Relaxed structures: TaNbN2

In TaNbN2, every Nb atom was replaced by V or Hf. Each began in the structure of TaNbN2, and the atoms and the lattice relaxed within its symmetry.

TaVN2 (P3m1), relaxed in r2SCAN (VASP):
{"group": "P3m1", "cell": {"a": 3.532, "c": 12.648}, "sites": [["N", "1a", 0, 0, 0.3135], ["N", "1a", 0, 0, 0.6525], ["N", "1a", 0, 0, 0.9777], ["N", "1c", "2/3", "1/3", 0.1434], ["N", "1c", "2/3", "1/3", 0.4858], ["N", "1c", "2/3", "1/3", 0.8122], ["Ta", "1a", 0, 0, 0.4905], ["Ta", "1c", "2/3", "1/3", 0.3053], ["Ta", "1c", "2/3", "1/3", 0.9786], ["V", "1a", 0, 0, 0.1468], ["V", "1a", 0, 0, 0.8066], ["V", "1c", "2/3", "1/3", 0.6569]]}

TaVN2 (P3m1), relaxed in PBEsol (VASP):
{"group": "P3m1", "cell": {"a": 3.517, "c": 12.538}, "sites": [["N", "1a", 0, 0, 0.312], ["N", "1a", 0, 0, 0.6532], ["N", "1a", 0, 0, 0.978], ["N", "1c", "2/3", "1/3", 0.1441], ["N", "1c", "2/3", "1/3", 0.4865], ["N", "1c", "2/3", "1/3", 0.8112], ["Ta", "1a", 0, 0, 0.4895], ["Ta", "1c", "2/3", "1/3", 0.3075], ["Ta", "1c", "2/3", "1/3", 0.9783], ["V", "1a", 0, 0, 0.1458], ["V", "1a", 0, 0, 0.8079], ["V", "1c", "2/3", "1/3", 0.656]]}

TaHfN2 (P3m1), unstable to distortion according to a learned potential, relaxed in r2SCAN (VASP):
{"group": "P3m1", "cell": {"a": 3.283, "c": 17.791}, "sites": [["Hf", "1a", 0, 0, 0.172], ["Hf", "1a", 0, 0, 0.8392], ["Hf", "1c", "2/3", "1/3", 0.6681], ["N", "1a", 0, 0, 0.2892], ["N", "1a", 0, 0, 0.6252], ["N", "1a", 0, 0, 0.9541], ["N", "1c", "2/3", "1/3", 0.1221], ["N", "1c", "2/3", "1/3", 0.451], ["N", "1c", "2/3", "1/3", 0.7883], ["Ta", "1a", 0, 0, 0.5112], ["Ta", "1c", "2/3", "1/3", 0.0084], ["Ta", "1c", "2/3", "1/3", 0.3412]]}

TaHfN2 (P3m1), unstable to distortion according to a learned potential, relaxed in PBEsol (VASP):
{"group": "P3m1", "cell": {"a": 3.259, "c": 17.747}, "sites": [["Hf", "1a", 0, 0, 0.1729], ["Hf", "1a", 0, 0, 0.8398], ["Hf", "1c", "2/3", "1/3", 0.6694], ["N", "1a", 0, 0, 0.2895], ["N", "1a", 0, 0, 0.6222], ["N", "1a", 0, 0, 0.9553], ["N", "1c", "2/3", "1/3", 0.1214], ["N", "1c", "2/3", "1/3", 0.4529], ["N", "1c", "2/3", "1/3", 0.7876], ["Ta", "1a", 0, 0, 0.5089], ["Ta", "1c", "2/3", "1/3", 0.0082], ["Ta", "1c", "2/3", "1/3", 0.3419]]}

TaHfN2 (P3m1), held on the lattice of TaNbN2, relaxed in r2SCAN (VASP):
{"group": "P3m1", "cell": {"a": 3.157, "c": 18.162}, "sites": [["Hf", "1a", 0, 0, 0.1743], ["Hf", "1a", 0, 0, 0.8413], ["Hf", "1c", "2/3", "1/3", 0.6728], ["N", "1a", 0, 0, 0.2875], ["N", "1a", 0, 0, 0.6193], ["N", "1a", 0, 0, 0.9534], ["N", "1c", "2/3", "1/3", 0.12], ["N", "1c", "2/3", "1/3", 0.4513], ["N", "1c", "2/3", "1/3", 0.7868], ["Ta", "1a", 0, 0, 0.51], ["Ta", "1c", "2/3", "1/3", 0.0101], ["Ta", "1c", "2/3", "1/3", 0.3432]]}

TaHfN2 (P3m1), held on the lattice of TaNbN2, relaxed in PBEsol (VASP):
{"group": "P3m1", "cell": {"a": 3.138, "c": 18.055}, "sites": [["Hf", "1a", 0, 0, 0.1749], ["Hf", "1a", 0, 0, 0.8414], ["Hf", "1c", "2/3", "1/3", 0.6732], ["N", "1a", 0, 0, 0.2879], ["N", "1a", 0, 0, 0.6178], ["N", "1a", 0, 0, 0.954], ["N", "1c", "2/3", "1/3", 0.1197], ["N", "1c", "2/3", "1/3", 0.4522], ["N", "1c", "2/3", "1/3", 0.7865], ["Ta", "1a", 0, 0, 0.5088], ["Ta", "1c", "2/3", "1/3", 0.0102], ["Ta", "1c", "2/3", "1/3", 0.3434]]}
